Cd2Zn6SeSTe6 (Cm)

Cd2Zn6SeSTe6 was derived from CdZn3SeTe3 (R3m; itself made from ZnTe by substitution) by replacing 50% of the Se by S in an ordered pattern.

Structure relaxed by HSE06 in the program VASP. Relaxed separately: r2SCAN (VASP).

Computing times, on virtual CPUs of a shared Intel Xeon server
Method | k-points | One run
HSE06 (VASP) | 3×2×3 | 12 min on 16 CPUs
r2SCAN (VASP) | 6×4×6 | 8.6 min on 16 CPUs
mBJ (VASP) | 6×4×6 | 3.7 min on 12 CPUs
r2SCANh (VASP) | 3×2×3 | 8.7 min on 16 CPUs
One run is the wall time to compute the 16-atom cell from scratch, at fixed geometry with those k-points, plus any analysis of its bands, orbitals and charges, which differs between methods. Semilocal runs correct the energies, forces and stresses of HSE06 (VASP) for a coarse k-mesh, and a single run's time leaves them out.

Spin-orbit coupling is left out of the properties listed below, though the crystal holds Te. The formation energy's elemental references include the S8 molecule. The HSE06 k-mesh is coarse, which can put its gap about 0.1 eV off.

The crystal is monoclinic (Cm). Its primitive cell in extended XYZ format, in Å:
16
Lattice="-4.3263 0 0 0 -7.4884 0.0014 2.1632 1.2454 14.0773" pbc="T T T"
Zn 0 -4.999 12.322
Zn -2.163 -1.251 12.375
Zn 0 -0.004 5.428
Zn -2.163 -3.742 5.326
Zn 0 -5.004 1.813
Zn -2.163 -1.235 1.833
S 0 0.004 7.78
Se -2.163 -3.751 7.786
Cd 0 -2.434 8.625
Cd -2.163 -6.306 8.597
Te 0 -2.487 11.463
Te -2.163 -6.257 11.436
Te 0 -5.009 4.465
Te -2.163 -1.231 4.491
Te 0 -2.493 0.949
Te -2.163 -6.241 0.904

Band gap (eV): HSE06 gives 1.69, r2SCAN gives 1.29
Formation energy (eV/atom): HSE06 gives −0.651, r2SCAN gives −0.625
Volume per atom (Å³): HSE06 gives 28.50, r2SCAN gives 28.17

In HSE06 the gap is direct in this ordered cell; the valence edge is mainly Te p; the conduction edge is mainly Cd s, Te s and Zn s. Local-orbital PBEsol+D3 in the program GPAW disagrees on the band gap, giving 0.73 eV. PBEsol in the program VASP disagrees on the band gap, giving 0.78 eV.

At 0 K, the machine-learned potential MACE-MPA-0+D3(BJ) finds no imaginary vibration in a supercell of 32 atoms.